Cubic Au3NbSe4 from first principles

This crystal was built from Cu3NbSe4 (P-43m) by replacing Cu by Au.

Method
VASP relaxed the cell in PBE, with PBE PAW potentials (Se, Nb_sv, Au), a 500 eV cutoff, Gaussian smearing of 0.02 eV. That geometry also served for the hybrid HSE06 (our DFT code). A copy was also relaxed with the machine-learned potential PET-OMAD-S and r2SCAN (our DFT code).

Computing times, on virtual CPUs of a shared Intel Xeon (Granite Rapids) server
Method | k-points | One run
PBE (VASP) | 4×4×4 | not given
r2SCAN (our DFT code) | 4×4×4 | 30 s on 1 CPU
HSE06 (our DFT code) | 2×2×2 | 2.3 min on 1 CPU
PET-OMAD-S | n/a | under 1 s on 1 CPU
One run is the wall time to compute the 8-atom cell from scratch, at fixed geometry with those k-points, plus any analysis of its bands, orbitals and charges, which differs between methods.

Structure
{"space_group": "P-43m (No. 215)", "abc_angstrom": [6.125, 6.125, 6.125], "angles": [90, 90, 90], "sites": [["Au", "3d", 0, 0, 0.5], ["Se", "4e", 0.2375, 0.2375, 0.2375], ["Nb", "1a", 0, 0, 0]]}

Properties
Property | Method and value
Band gap (eV) | PBE gives 0.41, HSE06 gives 1.25, r2SCAN gives 0.68
Formation energy (eV/atom) | PBE gives −0.367, PET-OMAD-S gives −0.292, r2SCAN gives −0.382
Volume per atom (Å³) | PBE gives 28.72, PET-OMAD-S gives 27.46, r2SCAN gives 27.85
Bulk modulus (GPa) | PBE gives 31, PET-OMAD-S gives 36, r2SCAN gives 34
Harmonic-mean electron mass (m_e) | PBE gives 0.197, r2SCAN gives 0.217
Harmonic-mean hole mass (m_e) | PBE gives 0.44, r2SCAN gives 0.43
Shear modulus (GPa) | PBE gives 17, PET-OMAD-S gives 18, r2SCAN gives 17
Highest TO phonon at Γ (cm⁻¹) | PBE gives 258, PET-OMAD-S gives 267, r2SCAN gives 265

In PBE the gap is indirect; the valence edge is mainly Se p and Au d.

Stability
At 0 K, PBE finds no imaginary vibration at the zone centre.